Relaxed structures: MgYAu2

In MgYAu2, every Au atom was replaced by Pd, Ag or Pt. Each began in the structure of MgYAu2, and the atoms and the lattice relaxed within its symmetry.

MgYAu2 (Fm-3m), relaxed in LDA (VASP):
{"group": "Fm-3m", "cell": {"a": 6.773}, "sites": [["Au", "8c", 0.25, 0.25, 0.25], ["Mg", "4b", 0, 0, 0.5], ["Y", "4a", 0, 0, 0]]}

MgYAu2 (Fm-3m), relaxed in SCAN+rVV10 (VASP):
{"group": "Fm-3m", "cell": {"a": 6.816}, "sites": [["Au", "8c", 0.25, 0.25, 0.25], ["Mg", "4b", 0, 0, 0.5], ["Y", "4a", 0, 0, 0]]}

MgYPd2 (Fm-3m), relaxed in PBEsol (Quantum ESPRESSO):
{"group": "Fm-3m", "cell": {"a": 6.659}, "sites": [["Mg", "4b", 0, 0, 0.5], ["Pd", "8c", 0.25, 0.25, 0.25], ["Y", "4a", 0, 0, 0]]}

MgYPd2 (Fm-3m), relaxed in SCAN+rVV10 (VASP):
{"group": "Fm-3m", "cell": {"a": 6.666}, "sites": [["Mg", "4b", 0, 0, 0.5], ["Pd", "8c", 0.25, 0.25, 0.25], ["Y", "4a", 0, 0, 0]]}

MgYAg2 (Fm-3m), relaxed in r2SCAN (VASP):
{"group": "Fm-3m", "cell": {"a": 6.961}, "sites": [["Ag", "8c", 0.25, 0.25, 0.25], ["Mg", "4b", 0, 0, 0.5], ["Y", "4a", 0, 0, 0]]}

MgYAg2 (Fm-3m), relaxed in PBEsol (Quantum ESPRESSO):
{"group": "Fm-3m", "cell": {"a": 6.892}, "sites": [["Ag", "8c", 0.25, 0.25, 0.25], ["Mg", "4b", 0, 0, 0.5], ["Y", "4a", 0, 0, 0]]}

MgYAg2 (Fm-3m), relaxed in SCAN+rVV10 (VASP):
{"group": "Fm-3m", "cell": {"a": 6.898}, "sites": [["Ag", "8c", 0.25, 0.25, 0.25], ["Mg", "4b", 0, 0, 0.5], ["Y", "4a", 0, 0, 0]]}

MgYPt2 (Fm-3m), relaxed in LDA (VASP):
{"group": "Fm-3m", "cell": {"a": 6.587}, "sites": [["Mg", "4b", 0, 0, 0.5], ["Pt", "8c", 0.25, 0.25, 0.25], ["Y", "4a", 0, 0, 0]]}

MgYPt2 (Fm-3m), relaxed in SCAN+rVV10 (VASP):
{"group": "Fm-3m", "cell": {"a": 6.611}, "sites": [["Mg", "4b", 0, 0, 0.5], ["Pt", "8c", 0.25, 0.25, 0.25], ["Y", "4a", 0, 0, 0]]}

MgYPd2 (Fm-3m), held on the lattice of MgYAu2, relaxed in r2SCAN (VASP):
{"group": "Fm-3m", "cell": {"a": 6.892}, "sites": [["Mg", "4b", 0, 0, 0.5], ["Pd", "8c", 0.25, 0.25, 0.25], ["Y", "4a", 0, 0, 0]]}

MgYPd2 (Fm-3m), held on the lattice of MgYAu2, relaxed in PBEsol (Quantum ESPRESSO):
{"group": "Fm-3m", "cell": {"a": 6.834}, "sites": [["Mg", "4b", 0, 0, 0.5], ["Pd", "8c", 0.25, 0.25, 0.25], ["Y", "4a", 0, 0, 0]]}

MgYPd2 (Fm-3m), held on the lattice of MgYAu2, relaxed in SCAN+rVV10 (VASP):
{"group": "Fm-3m", "cell": {"a": 6.817}, "sites": [["Mg", "4b", 0, 0, 0.5], ["Pd", "8c", 0.25, 0.25, 0.25], ["Y", "4a", 0, 0, 0]]}
